Relaxed structures from a DFT study of Cl on Sb's site in AlSb (F-43m)

They can include metastable forms and reference structures, such as a clean host or a free molecule. Learned potentials proposed many of the starting structures, and made any amorphous part.

A periodic cell (Al64ClSb63, charge -1, net moment 1 μB), relaxed in r2SCAN+rVV10:
128
Lattice="-12.3163 0 12.3163 0 12.3163 12.3163 -12.3163 12.3163 0" pbc="T T T"
Al -11.772 12.217 0.546
Al -9.783 12.218 2.537
Al -6.145 3.074 3.079
Al -6.205 9.275 3.079
Al -15.357 12.305 3.054
Sb -13.777 13.886 4.533
Sb -4.616 4.636 4.613
Sb -7.71 7.69 4.608
Sb -10.808 10.745 4.558
Al -3.046 3.088 6.117
Al -9.239 9.274 6.112
Al -12.297 12.304 6.112
Al -9.237 3.074 6.171
Al -6.158 6.171 6.157
Al -18.463 12.322 6.17
Sb -10.796 7.744 7.645
Sb -7.702 4.636 7.698
Sb -4.624 7.72 7.692
Sb -13.875 10.8 7.661
Sb -7.7 10.816 7.651
Sb -16.94 13.897 7.693
Sb -10.789 13.857 7.671
Sb -13.859 16.953 7.687
Al -9.225 6.248 9.177
Al -3.088 6.173 9.228
Al -12.334 9.264 9.207
Al -6.14 9.309 9.21
Al -15.418 12.321 9.218
Al -9.245 12.323 9.214
Al -12.327 15.392 9.218
Al -9.245 18.43 9.188
Al -6.2 3.088 9.27
Al -0.013 9.286 9.271
Al -21.579 12.305 9.276
Sb -10.812 4.742 10.678
Sb -13.888 7.738 10.746
Sb -7.683 7.757 10.75
Sb -16.975 10.8 10.761
Sb -10.79 10.789 10.76
Sb -4.585 10.826 10.765
Sb -13.874 13.854 10.759
Sb -7.696 13.858 10.755
Sb -10.791 16.926 10.762
Sb -16.945 16.953 10.773
Sb -13.86 20.017 10.773
Sb -20.1 13.887 10.857
Al -9.174 3.407 12.238
Al -12.339 6.224 12.294
Al -6.112 6.247 12.294
Al -15.428 9.264 12.301
Al -9.239 9.264 12.306
Al -3.046 9.285 12.304
Al -18.523 12.304 12.338
Al -12.328 12.325 12.306
Al -6.149 12.331 12.31
Al -15.415 15.393 12.306
Al -9.238 15.391 12.298
Al -6.124 18.419 12.31
Al -12.323 18.471 12.312
Sb -13.954 4.741 13.821
Sb -16.989 7.744 13.838
Sb -10.785 7.731 13.849
Sb -20.076 10.747 13.829
Sb -13.874 10.789 13.844
Sb -16.962 13.858 13.844
Sb -10.785 13.864 13.847
Cl -23.125 15.098 13.824
Sb -13.872 16.926 13.844
Sb -7.697 10.795 13.853
Sb -4.598 13.856 13.857
Sb -7.697 16.913 13.855
Sb -19.933 17.054 13.881
Sb -10.784 20 13.851
Sb -16.897 20.068 13.858
Sb -13.804 23.064 13.879
Al -15.455 6.249 15.407
Al -9.229 6.228 15.404
Al -12.328 9.264 15.394
Al -6.141 9.274 15.397
Al -15.42 12.324 15.389
Al -9.239 12.333 15.395
Al -18.569 15.323 15.404
Al -12.335 15.391 15.395
Al -15.447 18.429 15.389
Al -9.248 18.461 15.386
Al -12.373 21.466 15.442
Al -12.396 3.408 15.461
Sb -20.312 13.708 16.638
Sb -13.883 7.757 16.95
Sb -16.982 10.816 16.933
Sb -10.78 10.795 16.936
Sb -13.878 13.858 16.938
Sb -7.689 13.857 16.944
Sb -16.996 16.878 16.92
Sb -10.778 16.913 16.936
Sb -20 20.065 16.95
Sb -16.908 23.115 16.943
Sb -23.068 17.055 17.017
Sb -13.9 19.915 16.968
Al -18.605 12.421 18.345
Al -21.545 15.323 18.382
Al -12.339 6.248 18.521
Al -15.423 9.309 18.494
Al -9.237 9.273 18.493
Al -12.323 12.331 18.483
Al -15.432 15.383 18.489
Al -12.324 18.419 18.509
Al -18.488 18.462 18.462
Al -15.4 21.527 18.469
Sb -13.867 10.826 20.048
Sb -16.946 13.801 20.005
Sb -10.776 13.856 20.035
Sb -20.03 16.88 19.955
Sb -16.941 19.991 20.01
Sb -20.006 23.115 20.041
Sb -13.856 16.869 20.057
Sb -23.091 20.068 20.053
Al -18.461 15.384 21.519
Al -12.338 15.321 21.637
Al -15.399 18.449 21.551
Al -18.482 21.527 21.551
Al -15.28 12.432 21.67
Sb -16.892 16.869 23.094
Sb -19.983 19.916 23.052
Sb -23.071 23.065 23.145
Sb -13.565 13.705 23.382
Al -15.311 15.321 24.611
Al -21.509 21.466 24.58

A periodic cell (Al64ClSb63, charge +1, net moment 1 μB), relaxed in r2SCAN+rVV10 with forces of up to 0.12 eV/Å left:
128
Lattice="-12.3163 0 12.3163 0 12.3163 12.3163 -12.3163 12.3163 0" pbc="T T T"
Al -3.089 0.013 3.084
Al -6.157 3.086 3.088
Al -6.16 9.232 3.084
Al -9.236 12.174 3.081
Al -0.086 3.244 3.168
Sb -4.615 4.632 4.616
Sb -7.705 7.693 4.611
Sb -10.821 10.749 4.63
Sb -13.842 13.865 4.606
Al -6.153 0.01 6.163
Al -9.228 3.086 6.158
Al -3.077 3.098 6.156
Al -6.156 6.17 6.159
Al -9.232 9.232 6.157
Al -12.321 12.33 6.169
Al -9.249 15.385 6.164
Sb -7.7 4.633 7.7
Sb -10.792 7.709 7.688
Sb -4.619 7.711 7.697
Sb -13.867 10.786 7.69
Sb -7.705 10.786 7.687
Sb -16.937 13.871 7.698
Sb -10.783 13.857 7.709
Sb -13.854 16.948 7.695
Al -9.233 0.013 9.226
Al -6.162 3.098 9.24
Al -9.229 6.191 9.224
Al -3.082 6.17 9.235
Al -0.007 9.233 9.238
Al -12.322 9.253 9.23
Al -6.154 9.256 9.232
Al -15.401 12.328 9.232
Al -9.239 12.316 9.241
Al -12.325 15.404 9.238
Al -6.154 15.382 9.236
Al -9.237 18.454 9.23
Sb -10.805 4.662 10.755
Sb -13.868 7.716 10.765
Sb -7.696 7.72 10.776
Sb -16.942 10.786 10.764
Sb -10.785 10.785 10.775
Sb -4.609 10.785 10.782
Sb -7.694 13.847 10.777
Sb -20.028 13.865 10.79
Sb -13.861 13.861 10.771
Sb -16.938 16.949 10.778
Sb -10.773 16.922 10.777
Sb -13.849 20.009 10.784
Al -9.151 3.242 12.232
Al -12.321 6.204 12.312
Al -6.145 6.191 12.308
Al -3.079 9.232 12.31
Al -15.403 9.253 12.311
Al -9.236 9.258 12.316
Al -18.463 12.33 12.311
Al -12.321 12.326 12.312
Al -6.159 12.313 12.321
Al -15.396 15.404 12.307
Al -9.236 15.382 12.316
Al -3.081 15.383 12.328
Al -12.317 18.455 12.316
Al -6.15 18.454 12.317
Al -9.228 21.499 12.302
Al -12.305 24.498 12.328
Sb -13.878 4.662 13.828
Sb -16.945 7.709 13.841
Sb -20.004 10.749 13.811
Sb -13.858 10.785 13.847
Cl -23.103 13.305 13.844
Sb -16.924 13.858 13.849
Sb -10.777 7.722 13.856
Sb -7.694 10.782 13.866
Sb -10.775 13.849 13.857
Sb -4.628 13.857 13.863
Sb -13.855 16.922 13.859
Sb -7.697 16.922 13.853
Sb -19.991 16.979 13.886
Sb -16.924 20.025 13.871
Sb -10.777 19.991 13.855
Sb -13.868 23.066 13.896
Al -15.408 6.191 15.403
Al -9.233 6.204 15.401
Al -12.317 9.258 15.397
Al -6.149 9.252 15.402
Al -15.394 12.315 15.393
Al -9.232 12.324 15.4
Al -18.469 15.385 15.385
Al -12.317 15.382 15.396
Al -15.402 18.454 15.395
Al -9.237 18.455 15.395
Al -12.329 21.5 15.404
Sb -13.857 7.72 16.936
Sb -16.946 10.786 16.928
Sb -10.768 10.784 16.937
Sb -13.857 13.847 16.937
Sb -20.082 13.855 16.867
Sb -7.692 13.861 16.94
Sb -16.943 16.917 16.94
Sb -10.779 16.922 16.934
Sb -20.001 20.032 16.948
Sb -16.926 23.101 16.947
Sb -23.064 16.979 16.96
Sb -13.87 19.983 16.95
Al -18.502 12.323 18.447
Al -12.325 6.192 18.489
Al -15.401 9.255 18.479
Al -9.231 9.252 18.483
Al -12.314 12.314 18.473
Al -15.397 15.382 18.477
Al -18.476 18.466 18.474
Al -12.315 18.453 18.482
Al -15.397 21.546 18.478
Sb -13.851 10.785 20.023
Sb -16.933 13.84 20.015
Sb -10.771 13.858 20.003
Sb -20.009 16.916 20.006
Sb -13.859 16.917 20.024
Sb -23.078 20.026 20.025
Sb -16.933 20 20.014
Sb -20.001 23.101 20.023
Al -15.365 12.324 21.584
Al -12.305 15.384 21.551
Al -15.392 18.467 21.556
Al -18.47 21.545 21.55
Sb -16.923 16.917 23.091
Sb -19.997 19.983 23.077
Sb -23.053 23.066 23.081
Sb -13.784 13.851 23.164

A periodic cell (Al27ClSb26, charge +2), relaxed in r2SCAN+rVV10:
54
Lattice="9.2372 0 -9.2372 0 9.2372 -9.2372 9.2372 9.2372 0" pbc="T T T"
Cl 10.954 10.535 -17.164
Sb 13.854 13.83 -16.919
Sb 16.972 16.945 -16.923
Sb 10.758 7.698 -13.887
Sb 13.857 10.798 -13.879
Sb 16.94 13.859 -13.864
Sb 13.883 16.923 -13.88
Sb 7.666 10.728 -13.827
Sb 10.85 13.891 -13.81
Al 9.273 9.238 -12.3
Al 12.327 12.282 -12.284
Al 15.409 15.393 -12.33
Sb 10.752 4.593 -10.78
Sb 7.72 7.685 -10.803
Sb 13.857 7.694 -10.779
Sb 4.637 10.707 -10.801
Sb 10.785 10.771 -10.76
Sb 16.963 10.794 -10.775
Sb 7.705 13.848 -10.769
Sb 13.88 13.849 -10.797
Sb 10.837 16.913 -10.795
Al 9.249 18.408 -9.311
Al 9.262 6.179 -9.244
Al 6.214 9.223 -9.246
Al 12.319 9.22 -9.243
Al 9.238 12.303 -9.238
Al 15.367 12.277 -9.248
Al 12.318 15.334 -9.247
Sb 7.654 4.647 -7.767
Sb 4.636 7.668 -7.766
Sb 10.78 7.704 -7.701
Sb 7.709 10.771 -7.701
Sb 13.836 10.77 -7.707
Sb 10.78 13.831 -7.705
Al 12.326 6.179 -6.186
Al 9.243 9.234 -6.169
Al 15.38 9.237 -6.198
Al 6.191 12.308 -6.168
Al 12.316 12.307 -6.162
Al 9.25 15.36 -6.176
Al 6.143 6.167 -6.139
Al 3.176 9.14 -6.14
Al 8.946 3.394 -5.86
Sb 4.609 4.611 -4.625
Sb 7.709 7.699 -4.633
Sb 10.778 10.769 -4.638
Al 6.142 3.099 -3.062
Al 3.095 6.153 -3.08
Al 9.216 6.169 -3.064
Al 6.166 9.207 -3.084
Al 12.322 9.221 -3.139
Al 9.244 12.305 -3.118
Al 3.164 3.09 -0.096
Al 6.163 6.155 -0.017

A periodic cell (Al64ClSb63, charge -2), relaxed in r2SCAN+rVV10 with forces of up to 0.14 eV/Å left:
128
Lattice="-12.3163 0 12.3163 0 12.3163 12.3163 -12.3163 12.3163 0" pbc="T T T"
Cl -11.963 13.805 2.4
Al -12.292 9.405 3.021
Al -15.341 12.324 3.043
Al -9.257 6.194 3.071
Al -3.144 6.182 3.115
Al -6.173 9.237 3.091
Al -0.412 3.268 3.424
Sb -10.669 11.028 4.406
Sb -7.75 7.743 4.638
Sb -4.701 4.654 4.671
Sb -14.139 13.889 4.877
Al -12.316 6.224 6.128
Al -9.321 9.369 6.077
Al -12.302 12.348 6.087
Al -9.233 15.36 6.146
Al -6.251 6.191 6.207
Al -3.095 9.244 6.181
Al -6.166 12.331 6.171
Al -12.348 18.453 6.186
Al -3.306 3.128 6.367
Sb -10.762 7.727 7.69
Sb -4.651 7.706 7.718
Sb -13.825 10.791 7.657
Sb -7.718 10.783 7.697
Sb -10.799 13.862 7.704
Sb -7.769 4.628 7.757
Sb -17.093 13.827 7.843
Sb -13.915 16.954 7.76
Al -12.332 9.226 9.229
Al -15.379 12.304 9.223
Al -9.254 12.319 9.241
Al -12.328 21.535 9.239
Al -12.296 3.155 9.266
Al -3.138 6.177 9.302
Al -6.204 9.227 9.263
Al -3.074 12.332 9.271
Al -12.333 15.401 9.253
Al -6.303 3.076 9.37
Al -9.361 6.082 9.35
Sb -13.815 7.638 10.786
Sb -7.73 7.648 10.795
Sb -16.864 10.71 10.75
Sb -10.787 10.764 10.782
Sb -4.636 10.776 10.781
Sb -20.076 13.738 10.84
Sb -13.868 13.855 10.792
Sb -7.707 13.864 10.778
Sb -16.996 16.932 10.831
Sb -10.783 16.952 10.779
Sb -13.888 20.038 10.804
Sb -10.658 4.359 10.986
Al -11.862 0.438 12.204
Al -12.248 6.054 12.281
Al -15.36 9.177 12.319
Al -9.255 9.206 12.325
Al -21.533 9.254 12.287
Al -18.418 12.237 12.271
Al -12.322 12.306 12.323
Al -6.167 12.32 12.324
Al -15.42 15.387 12.337
Al -9.246 15.404 12.32
Al -3.081 15.385 12.317
Al -12.315 18.506 12.322
Al -18.609 18.371 12.41
Al -15.353 21.641 12.369
Al -21.953 14.226 12.724
Sb -20.237 16.652 13.734
Sb -13.692 23.304 13.7
Sb -19.97 10.754 13.836
Sb -13.857 16.95 13.847
Sb -16.955 20.009 13.826
Sb -10.783 20.067 13.849
Sb -13.934 4.684 13.866
Sb -16.962 7.702 13.864
Sb -10.789 7.652 13.86
Sb -13.86 10.758 13.864
Sb -7.71 10.763 13.855
Sb -16.964 13.846 13.86
Sb -10.785 13.857 13.865
Sb -4.633 13.866 13.871
Sb -7.71 16.954 13.858
Al -21.439 12.729 14.959
Al -21.539 18.352 15.315
Al -12.319 9.205 15.395
Al -15.41 12.315 15.391
Al -9.246 12.301 15.399
Al -12.322 15.412 15.4
Al -6.182 15.403 15.408
Al -18.503 15.463 15.373
Al -15.372 18.53 15.383
Al -18.481 21.525 15.392
Sb -16.945 10.778 16.948
Sb -10.788 10.756 16.938
Sb -13.848 13.844 16.929
Sb -19.973 13.869 16.924
Sb -7.72 13.855 16.943
Sb -16.895 16.953 16.903
Sb -10.776 16.955 16.936
Sb -20.037 19.937 16.878
Sb -13.806 20.107 16.872
Sb -16.916 23.094 16.887
Sb -13.876 7.694 16.958
Sb -23.117 16.927 16.962
Al -6.155 12.297 18.448
Al -18.459 18.459 18.445
Al -21.561 21.481 18.429
Al -15.384 21.564 18.449
Al -12.31 12.316 18.491
Al -15.382 15.404 18.463
Al -9.264 15.39 18.498
Sb -19.999 23.023 19.938
Sb -13.864 10.782 20.031
Sb -10.784 13.848 20.047
Sb -16.917 13.861 20.016
Sb -20.012 16.927 19.99
Sb -13.827 16.959 19.973
Sb -23.113 19.993 20.013
Sb -16.916 20.002 19.986
Al -18.473 15.395 21.544
Al -21.545 18.465 21.538
Al -15.376 18.465 21.532
Al -18.455 21.533 21.527
Al -21.514 24.55 21.502
Sb -23.087 23.065 23.044
Sb -13.837 13.89 23.078
Sb -16.927 16.934 23.081
Sb -20.006 20.008 23.073
Al -18.474 18.47 24.618

A periodic cell (Al27ClSb26, charge -2), relaxed in r2SCAN+rVV10 with forces of up to 0.22 eV/Å left:
54
Lattice="9.2372 0 -9.2372 0 9.2372 -9.2372 9.2372 9.2372 0" pbc="T T T"
Sb 13.879 13.858 -16.932
Sb 16.911 16.877 -16.882
Al 11.206 9.621 -15.771
Al 12.319 15.363 -15.367
Al 6.169 9.182 -15.327
Al 9.705 11.874 -15.25
Al 15.272 12.178 -15.343
Al 18.368 15.285 -15.319
Sb 13.625 10.582 -13.979
Sb 10.602 7.771 -13.922
Sb 7.699 10.751 -13.792
Sb 16.858 13.698 -13.801
Sb 10.832 13.825 -13.782
Sb 13.872 16.871 -13.799
Al 15.434 9.356 -12.308
Al 12.401 12.249 -12.291
Al 9.264 15.416 -12.312
Al 12.309 18.434 -12.301
Al 9.137 9.164 -12.196
Al 15.394 15.3 -12.242
Sb 10.796 4.88 -11.065
Sb 13.889 7.748 -10.797
Sb 4.641 10.789 -10.823
Sb 10.758 10.753 -10.754
Sb 7.706 13.869 -10.778
Sb 13.95 13.714 -10.667
Sb 10.831 16.881 -10.732
Sb 7.627 7.621 -10.635
Sb 17.16 10.592 -10.578
Al 3.176 6.115 -9.216
Al 9.271 6.071 -9.19
Al 15.399 6.175 -9.239
Al 6.058 9.202 -9.159
Al 12.338 9.244 -9.216
Al 9.23 12.311 -9.217
Al 6.36 2.996 -9.143
Al 0.445 9.116 -8.751
Cl 10.68 2.595 -8.671
Sb 10.8 7.681 -7.686
Sb 7.673 10.76 -7.689
Sb 13.902 10.756 -7.652
Sb 10.764 13.865 -7.678
Sb 4.406 7.837 -7.6
Sb 7.931 4.445 -7.514
Al 6.187 6.195 -6.271
Al 3.088 3.079 -6.158
Al 9.235 9.219 -6.153
Sb 4.643 4.682 -4.687
Sb 7.687 7.702 -4.608
Sb 10.793 10.759 -4.615
Al 3.132 6.397 -3.299
Al 6.162 3.123 -3.118
Al 0.015 3.004 -2.997
Al 3.236 3.447 -0.37

A periodic cell (Al27ClSb26, charge -2), relaxed in r2SCAN+rVV10:
54
Lattice="9.2372 0 -9.2372 0 9.2372 -9.2372 9.2372 9.2372 0" pbc="T T T"
Al 9.806 9.277 -17.924
Cl 10.718 12.124 -17.01
Sb 13.962 13.889 -16.922
Sb 17.026 16.911 -16.912
Al 11.746 9.32 -15.96
Al 12.333 15.358 -15.39
Al 15.427 18.399 -15.411
Al 18.417 15.276 -15.328
Sb 13.603 10.508 -14.117
Sb 10.764 7.685 -13.95
Sb 7.728 10.753 -13.883
Sb 16.906 13.66 -13.819
Sb 10.802 13.887 -13.76
Sb 13.89 16.882 -13.836
Al 12.357 12.156 -12.421
Al 9.256 9.162 -12.343
Al 15.416 9.478 -12.307
Al 6.17 12.29 -12.315
Al 15.406 15.27 -12.316
Al 12.315 18.395 -12.295
Sb 10.783 4.67 -10.892
Sb 7.682 7.647 -10.798
Sb 13.918 7.74 -10.823
Sb 10.772 10.727 -10.788
Sb 4.601 10.754 -10.755
Sb 13.903 13.661 -10.813
Sb 7.71 13.849 -10.778
Sb 10.814 16.904 -10.697
Sb 17.219 10.522 -10.506
Al 12.422 3.304 -9.341
Al 12.338 9.192 -9.251
Al 15.514 12.164 -9.262
Al 12.398 15.277 -9.299
Al 9.24 6.119 -9.247
Al 6.139 9.164 -9.224
Al 9.245 12.285 -9.24
Sb 7.601 4.668 -7.701
Sb 4.529 7.694 -7.711
Sb 10.786 7.657 -7.7
Sb 7.696 10.729 -7.71
Sb 13.874 10.73 -7.689
Sb 10.787 13.826 -7.698
Al 12.331 12.289 -6.155
Al 9.151 3.297 -6.061
Al 6.105 6.241 -6.149
Al 9.235 9.192 -6.147
Al 6.06 12.155 -6.127
Sb 4.635 4.612 -4.619
Sb 7.665 7.741 -4.566
Sb 10.802 10.727 -4.612
Al 3.102 6.238 -3.147
Al 9.246 6.221 -3.029
Al 9.226 12.163 -2.975
Al 6.221 6.222 -0.005

A periodic cell (Al27ClSb26, charge +1, net moment 1 μB), relaxed in r2SCAN+rVV10 with forces of up to 0.10 eV/Å left:
54
Lattice="9.2372 0 -9.2372 0 9.2372 -9.2372 9.2372 9.2372 0" pbc="T T T"
Cl 11.071 10.583 -17.264
Sb 13.83 13.834 -16.939
Sb 16.954 16.96 -16.929
Sb 10.761 7.719 -13.887
Sb 7.673 10.796 -13.851
Sb 13.86 10.821 -13.876
Sb 10.767 13.877 -13.859
Sb 16.942 13.871 -13.879
Sb 13.869 16.929 -13.891
Al 9.231 9.263 -12.333
Al 12.297 12.333 -12.327
Al 15.404 15.405 -12.338
Sb 10.763 4.596 -10.765
Sb 7.717 7.696 -10.806
Sb 13.852 7.712 -10.79
Sb 4.622 10.747 -10.801
Sb 10.779 10.78 -10.796
Sb 16.947 10.822 -10.787
Sb 7.691 13.863 -10.787
Sb 13.87 13.854 -10.809
Sb 10.821 16.923 -10.81
Al 6.191 9.239 -9.268
Al 12.313 9.245 -9.25
Al 3.111 12.273 -9.29
Al 9.237 12.316 -9.264
Al 12.32 15.36 -9.259
Al 6.151 3.096 -9.234
Al 9.228 6.162 -9.239
Sb 4.63 7.689 -7.761
Sb 7.683 4.634 -7.702
Sb 10.779 7.7 -7.72
Sb 7.712 10.774 -7.722
Sb 13.857 10.781 -7.719
Sb 10.782 13.841 -7.719
Al 6.154 0.026 -6.168
Al 6.144 6.168 -6.16
Al 12.302 6.163 -6.17
Al 9.242 9.233 -6.181
Al 6.187 12.322 -6.192
Al 12.322 12.312 -6.174
Al 9.257 15.382 -6.189
Al 9.169 3.133 -6.106
Al 3.192 9.156 -6.128
Sb 4.605 4.626 -4.636
Sb 7.698 7.706 -4.64
Sb 10.78 10.773 -4.647
Al 6.136 3.1 -3.081
Al 3.085 6.156 -3.083
Al 9.219 6.169 -3.086
Al 6.165 9.231 -3.093
Al 12.33 9.235 -3.131
Al 9.253 12.323 -3.122
Al 9.202 9.159 -0.122
Al 6.149 6.16 -0.021

A periodic cell (Al27ClSb26, charge +2), relaxed in HSE06:
54
Lattice="9.2372 0 -9.2372 0 9.2372 -9.2372 9.2372 9.2372 0" pbc="T T T"
Cl 10.808 10.373 -17.015
Sb 13.893 13.896 -16.878
Sb 16.958 16.939 -16.894
Sb 10.73 7.696 -13.873
Sb 13.823 10.774 -13.892
Sb 13.873 16.943 -13.85
Sb 7.664 10.748 -13.824
Sb 16.925 13.839 -13.844
Sb 10.839 13.904 -13.806
Al 9.254 9.247 -12.29
Al 12.322 12.284 -12.295
Al 15.4 15.39 -12.318
Sb 10.722 4.654 -10.815
Sb 7.693 7.706 -10.79
Sb 13.853 7.707 -10.774
Sb 4.638 10.735 -10.804
Sb 10.777 10.78 -10.762
Sb 13.877 13.835 -10.792
Sb 7.705 13.863 -10.765
Sb 10.823 16.925 -10.767
Sb 16.984 10.766 -10.733
Al 12.323 15.338 -9.251
Al 9.244 6.209 -9.233
Al 6.189 9.24 -9.227
Al 12.319 9.241 -9.239
Al 9.239 12.316 -9.234
Al 15.382 12.279 -9.242
Al 9.279 18.401 -9.218
Sb 7.652 4.663 -7.755
Sb 4.612 7.683 -7.752
Sb 10.776 7.723 -7.699
Sb 7.708 10.779 -7.699
Sb 13.844 10.78 -7.698
Sb 10.777 13.845 -7.699
Al 12.312 6.213 -6.163
Al 3.093 9.137 -6.163
Al 9.235 9.241 -6.157
Al 15.372 9.244 -6.178
Al 6.178 12.289 -6.155
Al 12.313 12.315 -6.161
Al 9.231 15.345 -6.156
Al 6.133 6.186 -6.14
Al 8.94 3.408 -5.854
Sb 4.605 4.626 -4.628
Sb 7.7 7.705 -4.622
Sb 10.776 10.778 -4.632
Al 6.147 3.123 -3.071
Al 3.095 6.187 -3.1
Al 9.219 6.188 -3.053
Al 6.164 9.222 -3.075
Al 12.3 9.234 -3.113
Al 9.233 12.285 -3.097
Al 3.329 3.34 -0.249
Al 6.182 6.189 -0.015

A periodic cell (Al27ClSb26, charge +1, net moment 1 μB), relaxed in HSE06:
54
Lattice="9.2372 0 -9.2372 0 9.2372 -9.2372 9.2372 9.2372 0" pbc="T T T"
Cl 10.76 10.303 -16.953
Sb 13.881 13.902 -16.904
Sb 16.938 16.926 -16.895
Sb 10.735 7.688 -13.861
Sb 7.705 10.797 -13.864
Sb 13.818 10.775 -13.896
Sb 16.922 13.837 -13.839
Sb 10.81 13.903 -13.83
Sb 13.871 16.959 -13.844
Al 6.162 6.162 -12.316
Al 9.236 9.26 -12.313
Al 12.312 12.309 -12.315
Sb 10.751 4.665 -10.801
Sb 7.689 7.723 -10.789
Sb 13.856 7.715 -10.776
Sb 4.611 10.798 -10.772
Sb 10.778 10.784 -10.775
Sb 13.876 13.836 -10.791
Sb 7.702 13.865 -10.774
Sb 10.817 16.927 -10.775
Sb 16.985 10.773 -10.73
Al 6.164 3.069 -9.229
Al 9.236 6.205 -9.243
Al 12.318 9.248 -9.237
Al 6.163 9.261 -9.244
Al 9.234 12.317 -9.241
Al 12.325 15.349 -9.249
Al 9.252 18.371 -9.224
Sb 7.678 4.665 -7.728
Sb 4.617 7.689 -7.743
Sb 10.779 7.72 -7.697
Sb 7.699 10.783 -7.699
Sb 13.857 10.783 -7.698
Sb 10.779 13.844 -7.7
Al 6.156 0.021 -6.156
Al 3.083 3.078 -6.157
Al 12.324 6.204 -6.152
Al 3.083 9.125 -6.157
Al 9.239 9.249 -6.159
Al 6.16 12.31 -6.165
Al 9.229 15.348 -6.152
Al 9.141 3.243 -6.059
Al 6.146 6.183 -6.146
Sb 4.612 4.632 -4.628
Sb 7.7 7.715 -4.621
Sb 10.779 10.783 -4.621
Al 3.083 0.02 -3.084
Al 0.011 3.071 -3.077
Al 6.156 3.112 -3.083
Al 3.095 6.183 -3.093
Al 9.222 6.181 -3.067
Al 6.164 9.241 -3.076
Al 3.173 3.238 -0.093
Al 6.172 6.181 -0.016

A periodic cell (Al27ClSb26), relaxed in HSE06:
54
Lattice="9.2372 0 -9.2372 0 9.2372 -9.2372 9.2372 9.2372 0" pbc="T T T"
Cl 10.789 9.703 -16.932
Sb 13.811 13.932 -16.891
Sb 16.859 16.84 -16.885
Al 6.262 9.349 -15.364
Al 15.346 12.335 -15.408
Sb 7.935 11.001 -14.098
Sb 13.791 10.734 -13.924
Sb 10.827 13.936 -13.902
Sb 10.728 7.601 -13.777
Sb 16.893 13.829 -13.816
Sb 13.917 17.11 -13.797
Al 9.209 9.353 -12.422
Al 12.308 12.336 -12.368
Al 9.253 3.105 -12.267
Al 6.158 6.217 -12.318
Al 15.406 9.247 -12.31
Al 6.156 12.241 -12.318
Al 3.111 9.349 -12.215
Sb 10.826 16.839 -10.856
Sb 13.854 7.727 -10.767
Sb 7.63 7.883 -10.845
Sb 10.783 10.802 -10.814
Sb 7.679 13.822 -10.798
Sb 13.899 13.829 -10.819
Sb 10.727 4.712 -10.733
Sb 17.016 10.745 -10.699
Sb 4.377 11.001 -10.54
Al 9.164 6.337 -9.312
Al 6.051 9.353 -9.269
Al 9.227 12.302 -9.25
Al 12.335 15.319 -9.258
Al 9.185 18.155 -9.291
Al 6.212 3.104 -9.223
Al 12.319 9.288 -9.236
Al 11.79 3.306 -8.722
Sb 7.744 4.711 -7.747
Sb 4.698 7.6 -7.748
Sb 10.779 7.755 -7.699
Sb 7.662 10.801 -7.696
Sb 13.895 10.804 -7.702
Sb 10.778 13.821 -7.699
Al 9.75 3.306 -6.678
Al 9.241 9.289 -6.161
Al 3.092 3.067 -6.147
Al 6.202 6.122 -6.122
Al 12.388 6.322 -6.092
Al 3.143 8.91 -6.096
Al 9.22 15.319 -6.139
Sb 4.638 4.59 -4.599
Sb 7.711 7.726 -4.625
Sb 10.775 10.803 -4.583
Al 9.207 6.115 -3.122
Al 3.115 6.123 -3.035
Al 6.12 6.116 -0.032

A periodic cell (Al27ClSb26, charge -1, net moment 1 μB), relaxed in HSE06:
54
Lattice="9.2372 0 -9.2372 0 9.2372 -9.2372 9.2372 9.2372 0" pbc="T T T"
Cl 10.731 12.03 -16.995
Sb 13.963 13.921 -16.892
Sb 17.021 16.887 -16.89
Al 12.345 15.415 -15.379
Al 15.441 18.425 -15.408
Sb 13.616 10.518 -14.103
Sb 10.739 7.649 -13.933
Sb 7.758 10.786 -13.908
Sb 16.895 13.665 -13.812
Sb 10.833 13.922 -13.76
Sb 13.903 16.925 -13.82
Al 9.254 9.185 -12.351
Al 12.354 12.165 -12.42
Al 15.41 9.381 -12.313
Al 6.172 12.3 -12.318
Al 15.402 15.288 -12.317
Al 9.24 15.45 -12.258
Al 12.316 18.426 -12.282
Sb 10.745 4.693 -10.89
Sb 7.663 7.686 -10.812
Sb 13.901 7.718 -10.809
Sb 10.778 10.732 -10.794
Sb 13.909 13.663 -10.825
Sb 7.715 13.839 -10.773
Sb 4.579 10.791 -10.731
Sb 10.837 16.884 -10.702
Sb 17.192 10.524 -10.532
Al 12.407 3.379 -9.326
Al 9.227 6.173 -9.259
Al 12.337 9.205 -9.25
Al 15.508 12.167 -9.27
Al 12.397 15.245 -9.302
Al 6.126 9.19 -9.225
Al 9.246 12.274 -9.239
Al 6.229 15.449 -9.248
Al 0.57 9.169 -8.681
Sb 7.6 4.693 -7.74
Sb 4.546 7.657 -7.736
Sb 10.785 7.677 -7.702
Sb 7.689 10.735 -7.705
Sb 13.882 10.734 -7.695
Sb 10.788 13.809 -7.699
Al 2.533 9.182 -6.702
Al 9.238 9.208 -6.151
Al 12.33 12.275 -6.158
Al 9.162 3.376 -6.078
Al 6.106 6.22 -6.144
Al 6.061 12.164 -6.128
Al 9.179 15.242 -6.092
Sb 4.627 4.601 -4.626
Sb 7.68 7.721 -4.586
Sb 10.793 10.735 -4.604
Al 3.105 6.217 -3.145
Al 9.216 12.168 -2.979
